Ta2CoAg (Pmm2)

Ta2CoAg was modelled from Mo2CoAg (Pmm2; itself made from MoPt by substitution) by replacing Mo by Ta.

Structure relaxed by PBEsol in the program GPAW. Also run on that structure: r2SCAN (Quantum ESPRESSO). Relaxed separately: the machine-learned potential SevenNet-l3i5.

Computing times, on virtual CPUs of a shared Intel Xeon server
Method | k-points | One run
PBEsol (GPAW) | 13×8×7 | 3.1 min on 8 CPUs
r2SCAN (Quantum ESPRESSO) | 13×8×7 | not given
RPA@r2SCAN (VASP) | n/a | not given
SevenNet-l3i5 | n/a | under 1 s on 1 CPU
One run is the wall time to compute the 4-atom cell from scratch, at fixed geometry with those k-points, plus any analysis of its bands, orbitals and charges, which differs between methods. The RPA's time for a cell covers about twenty starts of its program, on the primitive cell and several k-meshes, which count as one run.

A machine-learned potential finds that this structure, once disturbed, distorts and gains at least 34 meV per atom. The Fermi velocity is from interpolated bands, which at times puts it 10 to 20% too low. The density of states is a broadened average over interpolated bands, and can be 20% or more from the value at the Fermi level itself. The spins were started parallel, and another order may lie lower.

Property | Method and value
Formation energy (eV/atom) | PBEsol gives 0.226, SevenNet-l3i5 gives 0.239
Spin moment per atom (μB) | PBEsol gives 0.07, r2SCAN gives 0.43
Volume per atom (Å³) | PBEsol gives 15.34, SevenNet-l3i5 gives 16.09
Density of states at E_F (states/eV per atom) | PBEsol gives 1.03, r2SCAN gives 0.65
Mean Fermi velocity (10⁵ m/s) | PBEsol gives 2.6, r2SCAN gives 4.3

It has no band gap in PBEsol, and the states at the Fermi level are mainly Ta d and Co d. r2SCAN-L in the program VASP has no result, as it failed a test of convergence.

At 0 K, SevenNet-l3i5 finds it unstable, with imaginary vibration at the zone centre (down to 30i cm⁻¹). In PBEsol it is unstable against its elements. The RPA's numerical error is about 5 meV per atom in a crystal with a clear gap and 15 in one without, or at times three times that, so it doesn't resolve smaller differences. Its formation energies count from magnetic elements whose own energies can be 0.1 to 0.2 eV per atom off. In RPA@r2SCAN (VASP), at the PBEsol geometry and so with some strain energy, this crystal's formation energy from the elements is 0.292 eV/atom.

data_Ta2CoAg
_symmetry_space_group_name_H-M 'Pmm2'
_symmetry_Int_Tables_number 25
_cell_length_a 2.775
_cell_length_b 4.542
_cell_length_c 4.87
_cell_angle_alpha 90
_cell_angle_beta 90
_cell_angle_gamma 90
loop_
_atom_site_label
_atom_site_fract_x
_atom_site_fract_y
_atom_site_fract_z
Co1 0.5 0.5 0.6814
Ta1 0 0 0.8122
Ta2 0 0.5 0.1737
Ag1 0.5 0 0.3327